Crystal record: Cd6Se5Te (Cm)

The starting structure is that of CdSe (P6_3mc), with 1/6 of the Se replaced by Te in one ordered arrangement.

How was it computed?
VASP relaxed the cell in LDA, with PBE PAW potentials (Se, Cd, Te), a 450 eV cutoff, Gaussian smearing of 0.02 eV. A copy was also relaxed with the machine-learned potential PET-MAD-S 1.6.

Computing times, on virtual CPUs of a shared server
Method | k-points | One run
LDA (VASP) | 6×4×6 | 2.9 min on 8 CPUs
PET-MAD-S 1.6 | n/a | under 1 s on 1 CPU
One run is the wall time to compute the 12-atom cell from scratch, at fixed geometry with those k-points, plus any analysis of its bands, orbitals and charges, which differs between methods.

Spin-orbit coupling is left out of the properties listed below, though the crystal holds Te.

Where are the atoms?
The crystal is monoclinic (Cm). Its primitive cell in POSCAR format:
Cd6Se5Te
1.0
-4.3097 0 0
0 -7.0395 0
2.1548 -0.0053 11.174
Se Cd Te
5 6 1
Direct
0.1132 0.8762 0.2264
0.5579 0.3774 0.1157
0.774 0.8757 0.548
0.2226 0.3784 0.4452
0.8868 0.3743 0.7737
0.1119 0.5037 0.2238
0.5613 0.0063 0.1227
0.7769 0.5033 0.5538
0.2223 0.0061 0.4445
0.4448 0.4781 0.8897
0.8827 0.0048 0.7654
0.4456 0.8709 0.8911

What does the calculation predict?
Property | Method and value
Band gap (eV) | LDA gives 0.25
Formation energy (eV/atom) | LDA gives −0.498, PET-MAD-S 1.6 gives −0.726
Volume per atom (Å³) | LDA gives 28.25, PET-MAD-S 1.6 gives 29.87
Bulk modulus (GPa) | PET-MAD-S 1.6 gives 45

The LDA gap is so narrow that the bands may be crossed or inverted. Local-orbital PBEsol in the program SIESTA disagrees on the band gap, giving 0.54 eV.

What is known of its stability?
At 0 K, PET-MAD-S 1.6 finds no imaginary vibration in a supercell of 24 atoms.